Sc6Si2GeSe3 (C2/m)

This crystal was derived from Sc2GeSe (R-3m) by replacing 66.7% of the Ge by Si in an ordered pattern.

Our DFT code relaxed the cell in r2SCAN, with our DFT code's soft PAW datasets, plane waves to 500 eV, Gaussian smearing of 0.1 eV. A copy was also relaxed with the hybrid HSEsol (our DFT code), PBEsol (our DFT code) and the machine-learned potential PET-OMat-S.

Computing times, on virtual CPUs of a shared AMD EPYC server
Method | k-points | One run
r2SCAN (our DFT code) | 6×6×5 | 1.9 min on 1 CPU
PBEsol (our DFT code) | 6×6×5 | 70 s on 1 CPU
HSEsol (our DFT code) | 6×6×5 | 2.8 min on 8 CPUs
PET-OMat-S | n/a | under 1 s on 1 CPU
One run is the wall time to compute the 12-atom cell from scratch, at fixed geometry with those k-points, plus any analysis of its bands, orbitals and charges, which differs between methods.

HSEsol tends to make a metal's bands too wide and its moments too large, so a GGA is often nearer to measurement. HSEsol is HSE06's screened hybrid on PBEsol in place of PBE. The density of states is a broadened average over interpolated bands, and can be 20% or more from the value at the Fermi level itself.

Property | r2SCAN | HSEsol | PBEsol | PET-OMat-S
Formation energy (eV/atom) | −1.373 | n/a | −1.251 | −1.194
Volume per atom (Å³) | 20.72 | 20.05 | 19.86 | 20.80
Bulk modulus (GPa) | n/a | n/a | 82 | 73
Density of states within 0.4 eV of E_F (states/eV per atom) | 0.22 | 0.17 | 0.30 | n/a
Shear modulus (GPa) | n/a | n/a | 44 | 42
Debye temperature from elasticity (K) | n/a | n/a | 385 | 380

It has no band gap in r2SCAN, and the states at the Fermi level are mainly Sc d. It has none in HSEsol either. PBEsol in the program GPAW has no result, as it didn't converge within the allowed steps.

At 0 K, r2SCAN finds no imaginary vibration at the zone centre.

data_Sc6Si2GeSe3
_symmetry_space_group_name_H-M 'C2/m'
_symmetry_Int_Tables_number 12
_cell_length_a 6.68
_cell_length_b 11.564
_cell_length_c 6.813
_cell_angle_alpha 90
_cell_angle_beta 109.06
_cell_angle_gamma 90
loop_
_atom_site_label
_atom_site_fract_x
_atom_site_fract_y
_atom_site_fract_z
Sc1 0.2461 0.3327 0.2362
Sc2 0.2441 0 0.2362
Si1 0 0.1667 0
Ge1 0 0.5 0
Se1 0 0 0.5
Se2 0 0.3335 0.5